Relaxed structures: LaSc5Al4

Films of LaSc5Al4 were cut with (110) or (101) faces. Each has the bulk's composition, and bare surfaces. Indices refer to the conventional cell of the ordered crystal (P4/mmm). The in-plane lattice was held at the bulk's, and all atoms relaxed.

The (110) surface of LaSc5Al4 (P4/mmm), 9.5 Å film, relaxed in r2SCAN:
40
Lattice="18.9549 0 0 0 4.761 0 0 0 20.0935" pbc="T T F"
Sc 9.477 0 6.203
Sc 6.074 0 6.33
Sc 12.881 0 6.33
La 0 2.381 6.481
Sc 2.72 0 6.552
Sc 16.235 0 6.552
Al 4.396 2.381 6.561
Al 7.798 2.381 6.571
Al 11.157 2.381 6.571
Al 14.558 2.381 6.561
La 0 0 8.648
Al 7.827 0 8.627
Al 11.128 0 8.627
Al 4.396 0 8.816
Al 14.559 0 8.816
Sc 2.598 2.381 8.892
Sc 16.357 2.381 8.892
Sc 6.132 2.381 8.966
Sc 9.477 2.381 8.995
Sc 12.822 2.381 8.966
Sc 6.132 0 11.128
Sc 9.477 0 11.098
Sc 12.822 0 11.128
Sc 2.598 0 11.202
Sc 16.357 0 11.202
Al 4.396 2.381 11.278
Al 14.559 2.381 11.278
La 0 2.381 11.446
Al 7.827 2.381 11.467
Al 11.128 2.381 11.467
Al 4.396 0 13.532
Al 7.798 0 13.522
Al 11.157 0 13.522
Al 14.558 0 13.532
Sc 2.72 2.381 13.542
Sc 16.235 2.381 13.542
La 0 0 13.613
Sc 6.074 2.381 13.764
Sc 12.881 2.381 13.764
Sc 9.477 2.381 13.89

The (110) surface of LaSc5Al4 (P4/mmm), 9.5 Å film, relaxed in PBEsol:
40
Lattice="18.5682 0 0 0 4.7222 0 0 0 20.0935" pbc="T T F"
Sc 9.284 0 6.226
Sc 5.919 0 6.347
Sc 12.65 0 6.347
La 0 2.361 6.546
Sc 2.598 0 6.573
Sc 15.971 0 6.573
Al 4.264 2.361 6.608
Al 7.62 2.361 6.595
Al 10.948 2.361 6.595
Al 14.304 2.361 6.608
Al 7.655 0 8.629
Al 10.914 0 8.629
La 0 0 8.684
Al 4.26 0 8.811
Al 14.308 0 8.811
Sc 2.476 2.361 8.923
Sc 16.092 2.361 8.923
Sc 5.984 2.361 8.987
Sc 9.284 2.361 9.008
Sc 12.585 2.361 8.987
Sc 5.984 0 11.107
Sc 9.284 0 11.085
Sc 12.585 0 11.107
Sc 2.476 0 11.17
Sc 16.092 0 11.17
Al 4.26 2.361 11.282
Al 14.308 2.361 11.282
La 0 2.361 11.409
Al 7.655 2.361 11.465
Al 10.914 2.361 11.465
La 0 0 13.548
Al 4.264 0 13.485
Al 7.62 0 13.499
Al 10.948 0 13.499
Al 14.304 0 13.485
Sc 2.598 2.361 13.521
Sc 15.971 2.361 13.521
Sc 5.919 2.361 13.746
Sc 12.65 2.361 13.746
Sc 9.284 2.361 13.868

The (101) surface of LaSc5Al4 (P4/mmm), 13.2 Å film, relaxed in r2SCAN:
40
Lattice="19.2514 0 0 0 3.3666 0 0 0 25.5689" pbc="T T F"
Al 11.136 0 6.72
Sc 2.356 1.683 6.72
Al 14.212 0 7.262
Sc 5.589 1.683 7.291
La 18.718 0 7.537
Sc 9.012 1.683 7.634
Sc 12.376 1.683 8.624
Al 3.67 0 8.653
Sc 15.756 1.683 9.001
Al 7.077 0 9.09
Al 10.278 0 9.704
Sc 1.579 1.683 9.864
Al 13.873 0 10.497
Sc 5.102 1.683 10.578
La 17.972 0 11.087
Sc 8.372 1.683 11.115
Sc 11.746 1.683 11.732
Al 3.022 0 11.826
Sc 15.208 1.683 12.425
Al 6.469 0 12.529
Al 9.748 0 13.04
Sc 1.008 1.683 13.143
Al 13.195 0 13.743
Sc 4.47 1.683 13.837
La 17.496 0 14.481
Sc 7.845 1.683 14.454
Sc 11.114 1.683 14.991
Al 2.343 0 15.072
Sc 14.637 1.683 15.705
Al 5.939 0 15.865
Al 9.14 0 16.479
Sc 0.461 1.683 16.568
Al 12.547 0 16.916
Sc 3.841 1.683 16.944
Sc 7.205 1.683 17.935
La 16.75 0 18.032
Al 2.005 0 18.306
Sc 10.628 1.683 18.278
Al 5.08 0 18.848
Sc 13.86 1.683 18.849

The (101) surface of LaSc5Al4 (P4/mmm), 13.2 Å film, relaxed in PBEsol:
40
Lattice="18.866 0 0 0 3.3391 0 0 0 25.5689" pbc="T T F"
Al 10.956 0 6.749
Sc 2.273 1.67 6.774
Al 13.978 0 7.243
Sc 5.449 1.67 7.311
La 18.328 0 7.665
Sc 8.825 1.67 7.684
Al 3.557 0 8.695
Sc 12.186 1.67 8.652
Sc 15.493 1.67 9.008
Al 6.898 0 9.121
Al 10.098 0 9.723
Sc 1.484 1.67 9.902
Al 13.661 0 10.545
Sc 4.958 1.67 10.611
La 17.615 0 11.029
Sc 8.201 1.67 11.12
Sc 11.537 1.67 11.732
Al 2.898 0 11.862
Sc 15.02 1.67 12.444
Al 6.327 0 12.535
Al 9.565 0 13.034
Sc 0.872 1.67 13.125
Al 12.994 0 13.707
Sc 4.355 1.67 13.837
Sc 7.691 1.67 14.448
La 17.143 0 14.54
Al 2.231 0 15.024
Sc 10.934 1.67 14.958
Sc 14.408 1.67 15.667
Al 5.794 0 15.845
Al 8.994 0 16.448
Sc 0.399 1.67 16.561
Al 12.335 0 16.874
Sc 3.706 1.67 16.917
La 16.43 0 17.904
Sc 7.067 1.67 17.885
Al 1.914 0 18.325
Sc 10.443 1.67 18.257
Al 4.936 0 18.82
Sc 13.619 1.67 18.795
